Orthorhombic AlPb2TaO6 from first principles

This crystal was built from ScPb2NbO6 (Amm2; itself made from PbZrO3 by substitution) by replacing Nb by Ta, then replacing Sc by Al.

Structure relaxed by PBE in a DFT program. Also run on that structure: the hybrid HSE06. Relaxed separately: the machine-learned potential SevenNet-l3i5.

Computing times, on virtual CPUs of a shared Intel Xeon (Granite Rapids) server
Method | k-points | One run
PBE | 4×7×7 | 1.9 min on 1 CPU
r2SCAN+rVV10 | 4×7×7 | 52 s on 1 CPU
HSE06 | 2×4×4 | 2.4 min on 2 CPUs
SevenNet-l3i5 | n/a | 1 s on 1 CPU
One run is the wall time to compute the 10-atom cell from scratch, at fixed geometry with those k-points, plus any analysis of its bands, orbitals and charges, which differs between methods.

Spin-orbit coupling is left out of the properties listed below, though the crystal holds Pb.

data_AlPb2TaO6
_symmetry_space_group_name_H-M 'Amm2'
_symmetry_Int_Tables_number 38
_cell_length_a 7.908
_cell_length_b 5.637
_cell_length_c 5.641
_cell_angle_alpha 90
_cell_angle_beta 90
_cell_angle_gamma 90
loop_
_atom_site_label
_atom_site_fract_x
_atom_site_fract_y
_atom_site_fract_z
O1 0 0.2517 0.2762
O2 0.2472 0 0.5271
O3 0.5 0.2525 0.2773
Al1 0 0 0.5188
Ta1 0.5 0 0.5167
Pb1 0.2162 0 0.0086

Ta has 6 O at 1.96 to 2.03 Å; Al has 6 O at 1.96 to 2.02 Å.

Band gap (eV): PBE gives 1.70, HSE06 gives 2.71
Formation energy (eV/atom): PBE gives −2.180, SevenNet-l3i5 gives −2.198
Volume per atom (Å³): PBE gives 12.57, SevenNet-l3i5 gives 12.59
Bulk modulus (GPa): PBE gives 144, SevenNet-l3i5 gives 171
Harmonic-mean hole mass (m_e): PBE gives 0.51
Shear modulus (GPa): PBE gives 58, SevenNet-l3i5 gives 95

In PBE the gap is direct; the valence edge is mainly O p and Pb s; the conduction edge is mainly Ta d.

At 0 K, PBE finds no imaginary vibration at the zone centre.